Relaxed structures: CoAl2

In CoAl2, every Co atom was replaced by Ni or Ru. Each began in the structure of CoAl2, and the atoms and the lattice relaxed within its symmetry.

CoAl2 (P-3m1), spin-polarized, relaxed in rVV10 (our DFT code):
{"group": "P-3m1", "cell": {"a": 2.778, "c": 6.134}, "sites": [["Al", "2d", "1/3", "2/3", 0.3054], ["Co", "1a", 0, 0, 0]]}

CoAl2 (P-3m1), spin-polarized, relaxed in r2SCAN (our DFT code):
{"group": "P-3m1", "cell": {"a": 2.752, "c": 6.125}, "sites": [["Al", "2d", "1/3", "2/3", 0.3051], ["Co", "1a", 0, 0, 0]]}

CoAl2 (P-3m1), spin-polarized, relaxed in PBE (CP2K):
{"group": "P-3m1", "cell": {"a": 2.772, "c": 6.119}, "sites": [["Al", "2d", "1/3", "2/3", 0.3045], ["Co", "1a", 0, 0, 0]]}

NiAl2 (P-3m1), relaxed in rVV10 (our DFT code):
{"group": "P-3m1", "cell": {"a": 2.802, "c": 6.117}, "sites": [["Al", "2d", "1/3", "2/3", 0.3088], ["Ni", "1a", 0, 0, 0]]}

RuAl2 (P-3m1), relaxed in PBEsol (Quantum ESPRESSO):
{"group": "P-3m1", "cell": {"a": 2.856, "c": 6.235}, "sites": [["Al", "2d", "1/3", "2/3", 0.3096], ["Ru", "1a", 0, 0, 0]]}

RuAl2 (P-3m1), relaxed in rVV10 (our DFT code):
{"group": "P-3m1", "cell": {"a": 2.891, "c": 6.291}, "sites": [["Al", "2d", "1/3", "2/3", 0.3123], ["Ru", "1a", 0, 0, 0]]}

RuAl2 (P-3m1), relaxed in r2SCAN (our DFT code):
{"group": "P-3m1", "cell": {"a": 2.862, "c": 6.239}, "sites": [["Al", "2d", "1/3", "2/3", 0.3095], ["Ru", "1a", 0, 0, 0]]}

RuAl2 (P-3m1), held on the lattice of CoAl2, relaxed in PBEsol (Quantum ESPRESSO):
{"group": "P-3m1", "cell": {"a": 2.753, "c": 6.065}, "sites": [["Al", "2d", "1/3", "2/3", 0.3168], ["Ru", "1a", 0, 0, 0]]}

RuAl2 (P-3m1), held on the lattice of CoAl2, relaxed in rVV10 (our DFT code):
{"group": "P-3m1", "cell": {"a": 2.779, "c": 6.134}, "sites": [["Al", "2d", "1/3", "2/3", 0.3192], ["Ru", "1a", 0, 0, 0]]}

RuAl2 (P-3m1), held on the lattice of CoAl2, relaxed in PBE (CP2K):
{"group": "P-3m1", "cell": {"a": 2.772, "c": 6.12}, "sites": [["Al", "2d", "1/3", "2/3", 0.3179], ["Ru", "1a", 0, 0, 0]]}
